Magnetic moments of Cr2Ru2Al3B2 (P4/mmm)

The starting structure is that of Ru4Al3B2 (P4/mmm), with the Ru on one of its sites replaced by Cr.

Method
VASP relaxed the atoms and the lattice in PBE, with PBE PAW potentials (B, Al, Cr_pv, Ru_pv), a 520 eV cutoff, Gaussian smearing of 0.1 eV and 3×3×9 k-points along the computed cell's own vectors. The spins are collinear and spin–orbit coupling is left out, so no moment has an orbital part. An atom's moment is the part within a sphere round it, so the atoms' moments needn't add up to the cell's. In a test, such moments on V to Ni lay typically 0.2 to 0.4 μB from measured ordered moments. In a test, a search of spin orders like the one below ended with antiparallel spins for three in four known antiferromagnets, and with parallel ones for seven in eight ferromagnets.

Computing times, on virtual CPUs of a shared server
Method | k-points | Work | Runs | Total CPU time
PBE (VASP) | 3×3×9 | 1 cell of 18 atoms, relaxed | 6 | 50 min
A total includes any relaxation, mostly from another method's geometry, and further runs for band edges, spin states, other properties or references, whose cells and meshes can differ.

The PBE formation energy is against the pure elements, each relaxed by the same method, and has no fitted corrections. In a test on known compounds, such values lay typically 0.05 eV per atom from measured enthalpies, and over 0.18 in one case of ten. It doesn't show whether the crystal is stable against other compounds.

Results
Property | Method and value
Net spin moment of the 18-atom cell | PBE gives 0.00 μB
Formation energy | PBE gives −0.393 eV/atom
Volume | PBE gives 11.74 Å³ per atom

In PBE the state given has antiparallel spins that cancel, and no gap or one of under 0.1 eV. Its spins started with sizes of 3 μB on Cr. The crystal was first relaxed from a start with parallel spins, and two other patterns of signs were then tried at that geometry. The lower lay 18 meV per atom of Cr below the first state, so it was relaxed in its turn and is the one given. The first had parallel spins, with a net moment of 6.47 μB for this cell. An order that wasn't tried may lie lower. The relaxation kept the symmetry of the atoms and their starting spins. Any distortions of under 0.02 Å were then averaged out.

Structure
The crystal is tetragonal (P4/mmm). Its 18-atom cell in POSCAR format:
Cr2Ru2Al3B2
1.0
8.4806 0 0
0 8.4806 0
0 0 2.9392
B Al Cr Ru
4 6 4 4
Direct
0.312 0.312 0.5
0.688 0.312 0.5
0.312 0.688 0.5
0.688 0.688 0.5
0 0 0.5
0.5 0.5 0.5
0.3474 0 0.5
0 0.3474 0.5
0 0.6526 0.5
0.6526 0 0.5
0.7515 0.5 0
0.5 0.7515 0
0.5 0.2485 0
0.2485 0.5 0
0.8198 0.8198 0
0.1802 0.8198 0
0.8198 0.1802 0
0.1802 0.1802 0

Spin moments in μB, in the same order of atoms:
PBE: 0.00 0.00 0.00 0.00 0.00 0.00 0.02 −0.02 −0.02 0.02 1.59 −1.59 −1.59 1.59 0.00 0.00 0.00 0.00